Relaxed structures: MnFe2Co2Ni7

The amount of Cu in MnFe2Co2Ni7 was varied, by putting it in place of one Ni atom (site 2 of 5) in cells of 24 and 12 atoms. In each cell the atoms and the lattice relaxed.

Cu substituting for Ni (site 2 of 5) in MnFe2Co2Ni7 (Pmmm), 7.14% Cu, spin-polarized, relaxed in PBE (VASP):
{"group": "Fmmm", "cell": {"a": 7.087, "b": 7.222, "c": 21.108}, "sites": [["Co", "16m", 0, 0.249, 0.0864], ["Cu", "4b", 0, 0, 0.5], ["Fe", "16j", 0.25, 0.25, 0.1661], ["Mn", "8e", 0.25, 0.25, 0], ["Ni", "4a", 0, 0, 0], ["Ni", "8c", 0, 0.25, 0.25], ["Ni", "8d", 0.25, 0, 0.25], ["Ni", "8i", 0, 0, 0.1674], ["Ni", "8i", 0, 0, 0.3328], ["Ni", "16n", 0.2496, 0, 0.0851]]}

Cu substituting for Ni (site 2 of 5) in MnFe2Co2Ni7 (Pmmm), 14.3% Cu, spin-polarized, relaxed in PBE (VASP):
12
Lattice="0 -3.5493 0 -3.6202 0 0 0 0 -10.5324" pbc="T T T"
Co 0 -1.775 -8.708
Ni -1.81 0 -8.73
Ni -1.81 -1.775 -7.01
Fe 0 0 -7.03
Ni 0 -1.775 -5.266
Ni -1.81 0 -5.266
Ni -1.81 -1.775 -3.522
Fe 0 0 -3.502
Co 0 -1.775 -1.825
Ni -1.81 0 -1.803
Cu -1.81 -1.775 0
Mn 0 0 0
